Relaxed structures: Mn2AlB2

In Mn2AlB2, one Al atom in 5 was replaced by Ge or Sn. All runs used one cell of 25 atoms, in which the atoms and the lattice relaxed.

Ge substituting for Al in Mn2AlB2 (Cmmm), 1 in 5, spin-polarized, relaxed in PBEsol:
{"group": "C2/m", "cell": {"a": 6.27, "b": 11.008, "c": 6.4, "beta": 91.56}, "sites": [["Al", "4i", 0.0962, 0.5, 0.2977], ["Al", "4i", 0.2008, 0, 0.0949], ["B", "4h", 0, 0.2104, 0.5], ["B", "8j", 0.1002, 0.2951, 0.2997], ["B", "8j", 0.1998, 0.2057, 0.1001], ["Ge", "2c", 0, 0, 0.5], ["Mn", "4g", 0, 0.3541, 0], ["Mn", "8j", 0.0999, 0.1448, 0.7972], ["Mn", "8j", 0.2024, 0.3571, 0.5998]]}

Sn substituting for Al in Mn2AlB2 (Cmmm), 1 in 5, spin-polarized, relaxed in PBEsol:
{"group": "C2/m", "cell": {"a": 6.314, "b": 11.36, "c": 6.384, "beta": 90.88}, "sites": [["Al", "4i", 0.0913, 0, 0.797], ["Al", "4i", 0.2012, 0.5, 0.59], ["B", "4g", 0, 0.2863, 0], ["B", "8j", 0.1012, 0.2039, 0.798], ["B", "8j", 0.2002, 0.2939, 0.5998], ["Mn", "4h", 0, 0.1465, 0.5], ["Mn", "8j", 0.0992, 0.3482, 0.3027], ["Mn", "8j", 0.1991, 0.1494, 0.1019], ["Sn", "2b", 0, 0.5, 0]]}
